Computed properties of Cu4Hg2SnGeS8 (Amm2)

Cu4Hg2SnGeS8 was modelled from Cu2HgSnS4 (I-42m) by replacing 50% of the Sn by Ge in an ordered pattern.

The geometry is from r2SCAN (VASP, 500 eV cutoff) under symmetry constraints. Single-point runs followed with the hybrid HSE06 (VASP). Values from PBEsol (VASP) follow a separate relaxation.

Computing times, on virtual CPUs of a shared Intel Xeon server
Method | k-points | One run
r2SCAN (VASP) | 4×4×3 | not given
r2SCAN (GPAW) | 4×4×3 | 5.4 min on 8 CPUs
PBEsol (VASP) | 4×4×3 | not given
r2SCAN+D3(BJ) (VASP) | 4×4×3 | not given
TASK (GPAW) | 4×4×3 | 8.5 min on 6 CPUs
PBEsol0 (VASP) | 2×2×2 | not given
HSE06 (VASP) | 2×2×2 | not given
One run is the wall time to compute the 16-atom cell from scratch, at fixed geometry with those k-points, plus any analysis of its bands, orbitals and charges, which differs between methods.

Spin-orbit coupling is left out of the properties listed below, though the crystal holds Hg. The formation energy's elemental references include the S8 molecule.

data_Cu4Hg2SnGeS8
_symmetry_space_group_name_H-M 'Amm2'
_symmetry_Int_Tables_number 38
_cell_length_a 7.85
_cell_length_b 7.848
_cell_length_c 10.71
_cell_angle_alpha 90
_cell_angle_beta 90
_cell_angle_gamma 90
loop_
_atom_site_label
_atom_site_fract_x
_atom_site_fract_y
_atom_site_fract_z
S1 0 0.2749 0.1316
S2 0.5 0.2386 0.1445
S3 0.2599 0 0.8588
S4 0.2247 0 0.3647
Cu1 0.2445 0.2482 0.25
Ge1 0 0 0.4985
Sn1 0.5 0 0.0007
Hg1 0 0 0.0023
Hg2 0.5 0 0.4992

Cu has 4 S at 2.30 to 2.31 Å; Sn has 4 S at 2.42 Å; Hg has 4 S at 2.55 to 2.60 Å.

Band gap (eV): r2SCAN gives 0.14, HSE06 gives 0.95, PBEsol gives 0.00
Formation energy (eV/atom): r2SCAN gives −0.382, PBEsol gives −0.328
Volume per atom (Å³): r2SCAN gives 20.62, PBEsol gives 20.20

The r2SCAN gap is so narrow that the bands may be crossed or inverted. The hybrid PBEsol0 in the program VASP disagrees on the band gap, giving 1.56 eV.

At 0 K, the machine-learned potential PET-OMat-S finds no imaginary vibration in a supercell of 64 atoms. Its r2SCAN energy of mixing from Cu2HgSnS4 and Cu2HgGeS4 in the I-42m structure is +5 meV/atom.